Relaxed structures: CaCO3

In CaCO3, one O atom in 24 was replaced by N, F or Cl. All runs used one cell of 40 atoms, in which the atoms and the lattice relaxed.

CaCO3 (R-3c), relaxed in r2SCAN+rVV10:
{"group": "R-3c", "cell": {"a": 4.994, "c": 16.803}, "sites": [["C", "6a", 0, 0, 0.25], ["Ca", "6b", 0, 0, 0], ["O", "18e", 0, 0.2576, 0.25]]}

N substituting for O in CaCO3 (R-3c), 1 in 24, spin-polarized, relaxed in r2SCAN:
40
Lattice="4.9871 2.8793 -5.6757 -0.0095 5.7934 5.6849 5.0125 -2.905 5.6849" pbc="T T T"
O 4.314 1.757 -1.392
O 6.257 2.85 -1.434
C 4.969 2.863 -1.423
O 4.337 3.983 -1.437
Ca 0.018 0.007 0.008
Ca 2.484 4.317 -0.001
O 3.654 5.847 1.334
O 3.148 0.343 1.437
O 8.15 0.299 1.428
O 6.22 1.413 1.434
C 7.507 1.413 1.428
O 1.233 1.486 1.4
C 2.52 1.466 1.429
O 8.15 2.527 1.422
O 3.176 2.574 1.448
N 5.6 4.715 1.428
C 4.945 5.849 1.428
O 5.593 6.967 1.522
Ca -0.002 2.896 2.844
Ca 5.036 2.852 2.889
O 8.804 4.35 4.248
O 4.369 -1.138 4.277
C 5.013 -0.027 4.266
O 6.298 -0.024 4.255
O 4.37 1.087 4.266
O 1.859 3.208 4.269
O 6.887 3.214 4.29
C 2.503 4.321 4.266
O 3.789 4.322 4.263
C 7.519 4.335 4.279
O 1.859 5.437 4.266
O 6.865 5.443 4.294
Ca 2.509 1.393 5.643
Ca 4.989 5.778 5.688
O 5.626 1.774 7.095
O 3.68 2.864 7.084
C 4.967 2.879 7.103
O 5.593 4.003 7.132
Ca 2.516 4.336 8.533
Ca 7.481 4.316 8.524

N substituting for O in CaCO3 (R-3c), 1 in 24, spin-polarized, relaxed in PBEsol:
40
Lattice="4.98 2.8752 -5.6466 -0.008 5.7804 5.6547 5.002 -2.8971 5.6547" pbc="T T T"
O 4.308 1.75 -1.387
O 6.256 2.847 -1.426
C 4.964 2.86 -1.415
O 4.329 3.983 -1.43
Ca 0.015 0.012 0.001
Ca 2.484 4.31 -0.002
Ca 7.48 4.271 -0.028
O 3.645 5.833 1.336
O 3.146 0.333 1.43
O 8.139 0.294 1.42
O 6.204 1.411 1.427
C 7.494 1.412 1.42
O 1.222 1.474 1.396
C 2.513 1.458 1.422
O 8.14 2.529 1.413
O 3.168 2.571 1.438
N 5.596 4.699 1.42
C 4.943 5.831 1.42
O 5.59 6.955 1.503
Ca -0.001 2.889 2.828
Ca 5.025 2.854 2.868
O 4.355 -1.136 4.25
C 5.001 -0.02 4.243
O 6.29 -0.019 4.236
O 4.356 1.096 4.243
O 1.852 3.199 4.246
C 2.498 4.316 4.243
O 3.788 4.317 4.241
O 8.795 4.34 4.226
O 1.852 5.435 4.243
O 6.871 3.202 4.265
C 7.505 4.327 4.255
O 6.851 5.438 4.27
Ca 4.982 5.766 5.658
O 3.674 2.863 7.048
O 5.622 1.763 7.057
C 4.965 2.874 7.064
O 5.597 3.999 7.09
Ca 2.51 4.324 8.488
Ca 7.466 4.314 8.485

N substituting for O in CaCO3 (R-3c), 1 in 24, spin-polarized, relaxed in r2SCAN+rVV10:
40
Lattice="4.9761 2.8729 -5.6199 -0.0094 5.7828 5.6302 5.0033 -2.8995 5.6302" pbc="T T T"
O 4.297 1.754 -1.376
O 6.244 2.837 -1.422
C 4.957 2.857 -1.409
O 4.329 3.979 -1.423
Ca 0.021 0.009 0.01
Ca 2.48 4.303 0.001
Ca 7.477 4.259 -0.034
O 3.643 5.837 1.318
O 3.139 0.339 1.424
O 8.135 0.296 1.415
O 6.205 1.409 1.42
C 7.492 1.409 1.415
O 1.229 1.489 1.387
C 2.515 1.464 1.417
O 8.135 2.523 1.411
O 3.176 2.569 1.438
N 5.589 4.705 1.415
C 4.934 5.839 1.415
O 5.581 6.956 1.512
Ca -0.003 2.894 2.818
Ca 5.031 2.847 2.865
O 4.359 -1.138 4.239
C 5.004 -0.027 4.225
O 6.288 -0.024 4.211
O 4.361 1.087 4.225
O 1.854 3.2 4.231
C 2.498 4.313 4.225
O 3.784 4.314 4.22
C 7.506 4.328 4.24
O 8.791 4.348 4.206
O 1.854 5.428 4.225
O 6.879 3.204 4.253
O 6.847 5.433 4.253
Ca 4.977 5.769 5.632
O 5.619 1.77 7.027
O 3.669 2.854 7.012
C 4.957 2.873 7.033
O 5.578 4 7.064
Ca 2.516 4.324 8.45
Ca 7.464 4.306 8.44

F substituting for O in CaCO3 (R-3c), 1 in 24, spin-polarized, relaxed in r2SCAN:
40
Lattice="5.0368 2.908 -5.6998 -0.0026 5.755 5.6665 4.9827 -2.8798 5.6665" pbc="T T T"
Ca 7.516 1.494 -2.859
O 4.383 1.795 -1.439
C 5.024 2.908 -1.425
O 6.313 2.909 -1.408
O 4.385 4.024 -1.421
Ca 5.018 0.023 -0.018
O 8.155 0.35 1.392
O 3.169 0.354 1.419
O 1.234 1.46 1.411
C 2.52 1.463 1.404
O 6.224 1.466 1.416
C 7.512 1.464 1.392
O 3.163 2.58 1.385
O 8.154 2.58 1.367
F 5.717 4.572 1.392
O 3.664 5.719 1.426
C 4.953 5.896 1.392
O 5.751 6.924 1.357
Ca 10.007 2.903 2.802
Ca 2.518 7.185 2.814
Ca 4.974 2.858 2.855
C 5.006 -0.013 4.242
O 6.289 -0.004 4.231
O 4.36 1.107 4.242
O 1.871 3.194 4.206
O 6.859 3.224 4.191
C 2.51 4.312 4.242
C 7.504 4.34 4.208
O 8.789 4.339 4.222
O 1.867 5.424 4.242
O 6.858 5.451 4.205
O 4.358 -1.119 4.252
O 3.797 4.306 4.277
Ca 2.537 1.45 5.628
Ca 7.484 1.475 5.642
Ca 0.017 5.741 5.669
O 5.608 1.762 7.064
O 3.683 2.88 7.098
C 4.971 2.879 7.079
O 5.617 3.991 7.072

F substituting for O in CaCO3 (R-3c), 1 in 24, spin-polarized, relaxed in PBEsol:
40
Lattice="5.0281 2.903 -5.6747 -0.0033 5.7441 5.6403 4.9728 -2.8749 5.6403" pbc="T T T"
O 4.369 1.784 -1.432
C 5.016 2.9 -1.419
O 6.309 2.898 -1.397
O 4.377 4.021 -1.416
Ca 5.008 0.023 -0.02
O 3.164 0.346 1.411
O 8.142 0.345 1.384
O 1.227 1.462 1.401
C 2.517 1.462 1.396
O 6.205 1.465 1.409
C 7.497 1.463 1.384
O 3.165 2.58 1.38
O 8.14 2.582 1.359
F 5.697 4.579 1.384
O 3.655 5.721 1.399
C 4.941 5.889 1.384
O 5.73 6.919 1.369
Ca 2.479 -1.413 2.83
Ca 4.966 2.844 2.85
Ca 9.988 2.898 2.788
Ca 2.514 7.169 2.799
O 4.348 -1.126 4.235
C 4.999 -0.017 4.222
O 6.285 -0.007 4.209
O 4.35 1.107 4.222
O 1.862 3.184 4.189
O 6.847 3.208 4.166
C 2.503 4.306 4.222
C 7.493 4.33 4.188
O 8.782 4.332 4.201
O 1.858 5.422 4.222
O 6.841 5.443 4.185
O 3.795 4.3 4.254
Ca 2.537 1.442 5.593
Ca 7.468 1.468 5.613
Ca 0.018 5.728 5.645
O 5.602 1.753 7.032
C 4.959 2.872 7.047
O 5.604 3.989 7.042
O 3.667 2.869 7.063

F substituting for O in CaCO3 (R-3c), 1 in 24, spin-polarized, relaxed in r2SCAN+rVV10:
40
Lattice="5.0289 2.9034 -5.6475 -0.0015 5.742 5.6134 4.972 -2.8723 5.6134" pbc="T T T"
Ca 7.502 1.495 -2.831
O 4.376 1.791 -1.433
C 5.017 2.905 -1.412
O 6.305 2.906 -1.389
O 4.378 4.02 -1.407
Ca 5.009 0.029 -0.019
O 5.747 6.905 1.335
O 3.162 0.35 1.405
O 8.141 0.35 1.378
O 1.228 1.457 1.403
C 2.514 1.46 1.389
O 6.21 1.466 1.405
C 7.497 1.464 1.378
O 3.158 2.575 1.363
O 8.139 2.579 1.35
F 5.712 4.555 1.378
O 3.661 5.7 1.421
C 4.949 5.878 1.378
Ca 4.96 2.856 2.827
Ca 9.985 2.901 2.775
Ca 2.514 7.171 2.785
O 6.845 3.217 4.145
O 4.349 -1.118 4.21
C 4.997 -0.012 4.202
O 6.279 -0.004 4.193
O 4.351 1.107 4.202
O 1.868 3.186 4.158
C 2.505 4.304 4.202
O 3.792 4.297 4.246
C 7.49 4.333 4.168
O 8.774 4.331 4.189
O 1.863 5.416 4.202
O 6.843 5.444 4.163
Ca 2.531 1.455 5.577
Ca 7.468 1.475 5.586
Ca 0.018 5.729 5.618
O 5.601 1.758 6.998
O 3.676 2.874 7.04
C 4.964 2.874 7.014
O 5.609 3.986 7

Cl substituting for O in CaCO3 (R-3c), 1 in 24, spin-polarized, relaxed in r2SCAN:
40
Lattice="5.1268 2.96 -5.878 -0.1811 5.8272 5.6693 4.9559 -3.0704 5.6693" pbc="T T T"
O 6.323 2.851 -1.727
O 4.39 3.991 -1.663
C 5.038 2.876 -1.628
O 4.388 1.767 -1.492
Ca 5.041 -0.041 -0.071
Ca 2.606 4.383 -0.015
O 8.224 2.368 1.036
O 3.374 6.289 1.17
O 8.215 0.165 1.261
C 7.574 1.274 1.261
Cl 5.814 4.323 1.261
C 4.611 6.407 1.261
O 3.092 0.295 1.394
C 2.48 1.432 1.396
O 1.196 1.492 1.392
O 3.162 2.529 1.4
O 5.331 7.419 1.351
O 6.302 1.259 1.486
Ca 7.366 7.132 2.537
Ca 7.392 -1.475 2.824
Ca 4.953 2.66 2.934
O 4.366 -1.289 4.029
O 8.74 4.28 4.013
C 7.455 4.272 4.15
C 5.001 -0.189 4.2
O 4.361 0.919 4.2
O 6.835 3.147 4.249
O 1.758 3.205 4.23
C 2.393 4.328 4.2
O 3.684 4.317 4.17
O 1.749 5.445 4.2
O 6.814 5.39 4.185
O 6.271 -0.189 4.37
Ca 2.558 1.277 5.466
Ca 4.92 -2.903 5.575
O 5.537 1.706 7.005
O 3.567 2.763 6.999
C 4.858 2.805 7.004
O 5.448 3.947 7.008
Ca 4.853 -0.15 8.471

Cl substituting for O in CaCO3 (R-3c), 1 in 24, spin-polarized, relaxed in PBEsol:
40
Lattice="5.1173 2.9545 -5.8466 -0.1768 5.8111 5.6399 4.9441 -3.0586 5.6399" pbc="T T T"
O 6.318 2.856 -1.713
C 5.03 2.876 -1.611
O 4.377 3.992 -1.644
O 4.381 1.762 -1.477
Ca 5.034 -0.042 -0.072
Ca 2.588 4.377 -0.022
O 8.209 2.38 1.042
O 3.38 6.254 1.167
O 8.199 0.167 1.255
C 7.556 1.281 1.255
Cl 5.805 4.314 1.255
C 4.624 6.36 1.255
O 5.338 7.384 1.343
O 3.096 0.299 1.387
C 2.475 1.435 1.383
O 1.186 1.486 1.375
O 3.151 2.54 1.389
O 6.278 1.265 1.468
Ca 7.359 7.131 2.532
Ca 7.39 -1.474 2.809
Ca 4.938 2.655 2.911
O 4.352 -1.289 4.023
O 8.727 4.271 3.987
C 7.438 4.266 4.121
C 4.991 -0.186 4.178
O 4.349 0.926 4.178
O 6.811 3.14 4.223
O 1.755 3.188 4.204
C 2.393 4.315 4.178
O 3.687 4.304 4.152
O 1.746 5.435 4.178
O 6.798 5.39 4.154
O 6.267 -0.184 4.333
Ca 2.558 1.281 5.445
Ca 4.908 -2.907 5.547
O 5.519 1.698 6.969
O 3.551 2.771 6.968
C 4.846 2.804 6.973
O 5.446 3.946 6.982
Ca 4.846 -0.151 8.428

Cl substituting for O in CaCO3 (R-3c), 1 in 24, spin-polarized, relaxed in r2SCAN+rVV10:
40
Lattice="5.1173 2.9545 -5.8251 -0.1802 5.8085 5.615 4.9402 -3.0603 5.615" pbc="T T T"
O 6.306 2.826 -1.718
O 4.389 3.993 -1.658
C 5.023 2.869 -1.622
O 4.357 1.77 -1.481
Ca 5.02 -0.023 -0.07
Ca 2.623 4.362 -0.007
O 8.204 2.363 1.002
O 8.197 0.162 1.246
C 7.557 1.271 1.246
Cl 5.798 4.318 1.246
O 3.362 6.275 1.158
C 4.599 6.395 1.246
O 5.32 7.406 1.334
O 3.076 0.275 1.38
C 2.477 1.418 1.393
O 1.194 1.493 1.402
O 3.172 2.507 1.393
O 6.288 1.256 1.49
Ca 7.347 7.09 2.499
Ca 7.353 -1.466 2.792
Ca 4.949 2.663 2.923
O 4.358 -1.287 3.965
O 8.724 4.291 3.974
O 3.674 4.312 4.125
C 7.44 4.265 4.114
O 6.784 5.375 4.15
C 4.988 -0.189 4.159
O 4.349 0.918 4.159
O 6.835 3.131 4.211
O 1.748 3.2 4.192
C 2.383 4.323 4.159
O 1.739 5.439 4.159
O 6.255 -0.192 4.353
Ca 2.538 1.271 5.395
Ca 4.912 -2.876 5.525
O 5.543 1.699 6.937
O 3.561 2.732 6.924
C 4.852 2.79 6.924
O 5.428 3.938 6.915
Ca 4.829 -0.133 8.387
